Relaxed structures: CuNb2Sb3

A uniaxial stress strained CuNb2Sb3 along [001]. Positive strain is tensile. The atoms and the rest of the lattice relaxed, so that the only stress is the imposed one.

CuNb2Sb3 (P-4m2), relaxed in rev-vdW-DF2 (VASP):
{"group": "P-4m2", "cell": {"a": 3.773, "c": 8.391}, "sites": [["Cu", "1a", 0, 0, 0], ["Nb", "2g", 0, 0.5, 0.2594], ["Sb", "1b", 0.5, 0.5, 0], ["Sb", "2g", 0, 0.5, 0.6176]]}

CuNb2Sb3 (P-4m2), relaxed in TM (VASP):
{"group": "P-4m2", "cell": {"a": 3.718, "c": 8.353}, "sites": [["Cu", "1a", 0, 0, 0], ["Nb", "2g", 0, 0.5, 0.2591], ["Sb", "1b", 0.5, 0.5, 0], ["Sb", "2g", 0, 0.5, 0.6144]]}

CuNb2Sb3 (P-4m2), relaxed in vdW-DF2 (SIESTA):
{"group": "P-4m2", "cell": {"a": 3.951, "c": 8.639}, "sites": [["Cu", "1a", 0, 0, 0], ["Nb", "2g", 0, 0.5, 0.259], ["Sb", "1b", 0.5, 0.5, 0], ["Sb", "2g", 0, 0.5, 0.6228]]}

CuNb2Sb3 (P-4m2), -1.5% uniaxial strain along [001], relaxed in r2SCAN (our DFT code):
{"group": "P-4m2", "cell": {"a": 3.778, "c": 8.283}, "sites": [["Cu", "1a", 0, 0, 0], ["Nb", "2g", 0, 0.5, 0.2596], ["Sb", "1b", 0.5, 0.5, 0], ["Sb", "2g", 0, 0.5, 0.6182]]}

CuNb2Sb3 (P-4m2), -1.5% uniaxial strain along [001], relaxed in PBEsol (our DFT code):
{"group": "P-4m2", "cell": {"a": 3.744, "c": 8.212}, "sites": [["Cu", "1a", 0, 0, 0], ["Nb", "2g", 0, 0.5, 0.2595], ["Sb", "1b", 0.5, 0.5, 0], ["Sb", "2g", 0, 0.5, 0.6176]]}

CuNb2Sb3 (P-4m2), -1.5% uniaxial strain along [001], relaxed in rev-vdW-DF2 (VASP):
{"group": "P-4m2", "cell": {"a": 3.789, "c": 8.265}, "sites": [["Cu", "1a", 0, 0, 0], ["Nb", "2g", 0, 0.5, 0.2598], ["Sb", "1b", 0.5, 0.5, 0], ["Sb", "2g", 0, 0.5, 0.6189]]}

CuNb2Sb3 (P-4m2), -1.5% uniaxial strain along [001], relaxed in r2SCAN+SOC (our DFT code):
{"group": "P-4m2", "cell": {"a": 3.779, "c": 8.28}, "sites": [["Cu", "1a", 0, 0, 0], ["Nb", "2g", 0, 0.5, 0.2596], ["Sb", "1b", 0.5, 0.5, 0], ["Sb", "2g", 0, 0.5, 0.6181]]}

CuNb2Sb3 (P-4m2), -1.5% uniaxial strain along [001], relaxed in TM (VASP):
{"group": "P-4m2", "cell": {"a": 3.735, "c": 8.228}, "sites": [["Cu", "1a", 0, 0, 0], ["Nb", "2g", 0, 0.5, 0.2595], ["Sb", "1b", 0.5, 0.5, 0], ["Sb", "2g", 0, 0.5, 0.616]]}

CuNb2Sb3 (P-4m2), -1.5% uniaxial strain along [001], relaxed in HSE06 (our DFT code):
{"group": "P-4m2", "cell": {"a": 3.765, "c": 8.216}, "sites": [["Cu", "1a", 0, 0, 0], ["Nb", "2g", 0, 0.5, 0.2607], ["Sb", "1b", 0.5, 0.5, 0], ["Sb", "2g", 0, 0.5, 0.619]]}

CuNb2Sb3 (P-4m2), -0.75% uniaxial strain along [001], relaxed in r2SCAN (our DFT code):
{"group": "P-4m2", "cell": {"a": 3.77, "c": 8.346}, "sites": [["Cu", "1a", 0, 0, 0], ["Nb", "2g", 0, 0.5, 0.2594], ["Sb", "1b", 0.5, 0.5, 0], ["Sb", "2g", 0, 0.5, 0.6176]]}

CuNb2Sb3 (P-4m2), -0.75% uniaxial strain along [001], relaxed in PBEsol (our DFT code):
{"group": "P-4m2", "cell": {"a": 3.736, "c": 8.274}, "sites": [["Cu", "1a", 0, 0, 0], ["Nb", "2g", 0, 0.5, 0.2593], ["Sb", "1b", 0.5, 0.5, 0], ["Sb", "2g", 0, 0.5, 0.6168]]}

CuNb2Sb3 (P-4m2), -0.75% uniaxial strain along [001], relaxed in rev-vdW-DF2 (VASP):
{"group": "P-4m2", "cell": {"a": 3.781, "c": 8.328}, "sites": [["Cu", "1a", 0, 0, 0], ["Nb", "2g", 0, 0.5, 0.2596], ["Sb", "1b", 0.5, 0.5, 0], ["Sb", "2g", 0, 0.5, 0.6182]]}

CuNb2Sb3 (P-4m2), -0.75% uniaxial strain along [001], relaxed in r2SCAN+SOC (our DFT code):
{"group": "P-4m2", "cell": {"a": 3.771, "c": 8.343}, "sites": [["Cu", "1a", 0, 0, 0], ["Nb", "2g", 0, 0.5, 0.2595], ["Sb", "1b", 0.5, 0.5, 0], ["Sb", "2g", 0, 0.5, 0.6176]]}

CuNb2Sb3 (P-4m2), -0.75% uniaxial strain along [001], relaxed in TM (VASP):
{"group": "P-4m2", "cell": {"a": 3.726, "c": 8.291}, "sites": [["Cu", "1a", 0, 0, 0], ["Nb", "2g", 0, 0.5, 0.2593], ["Sb", "1b", 0.5, 0.5, 0], ["Sb", "2g", 0, 0.5, 0.6151]]}

CuNb2Sb3 (P-4m2), -0.75% uniaxial strain along [001], relaxed in HSE06 (our DFT code):
{"group": "P-4m2", "cell": {"a": 3.758, "c": 8.279}, "sites": [["Cu", "1a", 0, 0, 0], ["Nb", "2g", 0, 0.5, 0.2605], ["Sb", "1b", 0.5, 0.5, 0], ["Sb", "2g", 0, 0.5, 0.6185]]}

CuNb2Sb3 (P-4m2), +0.75% uniaxial strain along [001], relaxed in r2SCAN (our DFT code):
{"group": "P-4m2", "cell": {"a": 3.754, "c": 8.472}, "sites": [["Cu", "1a", 0, 0, 0], ["Nb", "2g", 0, 0.5, 0.259], ["Sb", "1b", 0.5, 0.5, 0], ["Sb", "2g", 0, 0.5, 0.6164]]}

CuNb2Sb3 (P-4m2), +0.75% uniaxial strain along [001], relaxed in PBEsol (our DFT code):
{"group": "P-4m2", "cell": {"a": 3.72, "c": 8.399}, "sites": [["Cu", "1a", 0, 0, 0], ["Nb", "2g", 0, 0.5, 0.2589], ["Sb", "1b", 0.5, 0.5, 0], ["Sb", "2g", 0, 0.5, 0.6155]]}

CuNb2Sb3 (P-4m2), +0.75% uniaxial strain along [001], relaxed in rev-vdW-DF2 (VASP):
{"group": "P-4m2", "cell": {"a": 3.765, "c": 8.454}, "sites": [["Cu", "1a", 0, 0, 0], ["Nb", "2g", 0, 0.5, 0.2592], ["Sb", "1b", 0.5, 0.5, 0], ["Sb", "2g", 0, 0.5, 0.617]]}

CuNb2Sb3 (P-4m2), +0.75% uniaxial strain along [001], relaxed in r2SCAN+SOC (our DFT code):
{"group": "P-4m2", "cell": {"a": 3.755, "c": 8.469}, "sites": [["Cu", "1a", 0, 0, 0], ["Nb", "2g", 0, 0.5, 0.2591], ["Sb", "1b", 0.5, 0.5, 0], ["Sb", "2g", 0, 0.5, 0.6166]]}

CuNb2Sb3 (P-4m2), +0.75% uniaxial strain along [001], relaxed in TM (VASP):
{"group": "P-4m2", "cell": {"a": 3.711, "c": 8.416}, "sites": [["Cu", "1a", 0, 0, 0], ["Nb", "2g", 0, 0.5, 0.2589], ["Sb", "1b", 0.5, 0.5, 0], ["Sb", "2g", 0, 0.5, 0.6137]]}

CuNb2Sb3 (P-4m2), +0.75% uniaxial strain along [001], relaxed in HSE06 (our DFT code):
{"group": "P-4m2", "cell": {"a": 3.743, "c": 8.404}, "sites": [["Cu", "1a", 0, 0, 0], ["Nb", "2g", 0, 0.5, 0.2602], ["Sb", "1b", 0.5, 0.5, 0], ["Sb", "2g", 0, 0.5, 0.6174]]}

CuNb2Sb3 (P-4m2), +1.5% uniaxial strain along [001], relaxed in r2SCAN (our DFT code):
{"group": "P-4m2", "cell": {"a": 3.746, "c": 8.535}, "sites": [["Cu", "1a", 0, 0, 0], ["Nb", "2g", 0, 0.5, 0.2588], ["Sb", "1b", 0.5, 0.5, 0], ["Sb", "2g", 0, 0.5, 0.6159]]}

CuNb2Sb3 (P-4m2), +1.5% uniaxial strain along [001], relaxed in PBEsol (our DFT code):
{"group": "P-4m2", "cell": {"a": 3.712, "c": 8.462}, "sites": [["Cu", "1a", 0, 0, 0], ["Nb", "2g", 0, 0.5, 0.2587], ["Sb", "1b", 0.5, 0.5, 0], ["Sb", "2g", 0, 0.5, 0.6149]]}

CuNb2Sb3 (P-4m2), +1.5% uniaxial strain along [001], relaxed in rev-vdW-DF2 (VASP):
{"group": "P-4m2", "cell": {"a": 3.757, "c": 8.517}, "sites": [["Cu", "1a", 0, 0, 0], ["Nb", "2g", 0, 0.5, 0.259], ["Sb", "1b", 0.5, 0.5, 0], ["Sb", "2g", 0, 0.5, 0.6165]]}

CuNb2Sb3 (P-4m2), +1.5% uniaxial strain along [001], relaxed in r2SCAN+SOC (our DFT code):
{"group": "P-4m2", "cell": {"a": 3.747, "c": 8.532}, "sites": [["Cu", "1a", 0, 0, 0], ["Nb", "2g", 0, 0.5, 0.2589], ["Sb", "1b", 0.5, 0.5, 0], ["Sb", "2g", 0, 0.5, 0.6161]]}

CuNb2Sb3 (P-4m2), +1.5% uniaxial strain along [001], relaxed in TM (VASP):
{"group": "P-4m2", "cell": {"a": 3.703, "c": 8.479}, "sites": [["Cu", "1a", 0, 0, 0], ["Nb", "2g", 0, 0.5, 0.2587], ["Sb", "1b", 0.5, 0.5, 0], ["Sb", "2g", 0, 0.5, 0.6132]]}

CuNb2Sb3 (P-4m2), +1.5% uniaxial strain along [001], relaxed in HSE06 (our DFT code):
{"group": "P-4m2", "cell": {"a": 3.735, "c": 8.466}, "sites": [["Cu", "1a", 0, 0, 0], ["Nb", "2g", 0, 0.5, 0.26], ["Sb", "1b", 0.5, 0.5, 0], ["Sb", "2g", 0, 0.5, 0.6169]]}

CuNb2Sb3 (P-4m2), +1.5% uniaxial strain along [001], relaxed in vdW-DF2 (SIESTA):
{"group": "P-4m2", "cell": {"a": 3.937, "c": 8.77}, "sites": [["Cu", "1a", 0, 0, 0], ["Nb", "2g", 0, 0.5, 0.2583], ["Sb", "1b", 0.5, 0.5, 0], ["Sb", "2g", 0, 0.5, 0.6228]]}

CuNb2Sb3 (P-4m2), +1.5% uniaxial strain along [001], other dimensions held, relaxed in r2SCAN (our DFT code):
{"group": "P-4m2", "cell": {"a": 3.762, "c": 8.535}, "sites": [["Cu", "1a", 0, 0, 0], ["Nb", "2g", 0, 0.5, 0.2589], ["Sb", "1b", 0.5, 0.5, 0], ["Sb", "2g", 0, 0.5, 0.6165]]}

CuNb2Sb3 (P-4m2), +1.5% uniaxial strain along [001], other dimensions held, relaxed in PBEsol (our DFT code):
{"group": "P-4m2", "cell": {"a": 3.728, "c": 8.462}, "sites": [["Cu", "1a", 0, 0, 0], ["Nb", "2g", 0, 0.5, 0.2588], ["Sb", "1b", 0.5, 0.5, 0], ["Sb", "2g", 0, 0.5, 0.6154]]}

CuNb2Sb3 (P-4m2), +1.5% uniaxial strain along [001], other dimensions held, relaxed in rev-vdW-DF2 (VASP):
{"group": "P-4m2", "cell": {"a": 3.772, "c": 8.517}, "sites": [["Cu", "1a", 0, 0, 0], ["Nb", "2g", 0, 0.5, 0.2591], ["Sb", "1b", 0.5, 0.5, 0], ["Sb", "2g", 0, 0.5, 0.617]]}

CuNb2Sb3 (P-4m2), +1.5% uniaxial strain along [001], other dimensions held, relaxed in r2SCAN+SOC (our DFT code):
{"group": "P-4m2", "cell": {"a": 3.763, "c": 8.532}, "sites": [["Cu", "1a", 0, 0, 0], ["Nb", "2g", 0, 0.5, 0.2589], ["Sb", "1b", 0.5, 0.5, 0], ["Sb", "2g", 0, 0.5, 0.6166]]}

CuNb2Sb3 (P-4m2), +1.5% uniaxial strain along [001], other dimensions held, relaxed in TM (VASP):
{"group": "P-4m2", "cell": {"a": 3.718, "c": 8.479}, "sites": [["Cu", "1a", 0, 0, 0], ["Nb", "2g", 0, 0.5, 0.2588], ["Sb", "1b", 0.5, 0.5, 0], ["Sb", "2g", 0, 0.5, 0.6136]]}

CuNb2Sb3 (P-4m2), +1.5% uniaxial strain along [001], other dimensions held, relaxed in HSE06 (our DFT code):
{"group": "P-4m2", "cell": {"a": 3.75, "c": 8.466}, "sites": [["Cu", "1a", 0, 0, 0], ["Nb", "2g", 0, 0.5, 0.2601], ["Sb", "1b", 0.5, 0.5, 0], ["Sb", "2g", 0, 0.5, 0.6174]]}
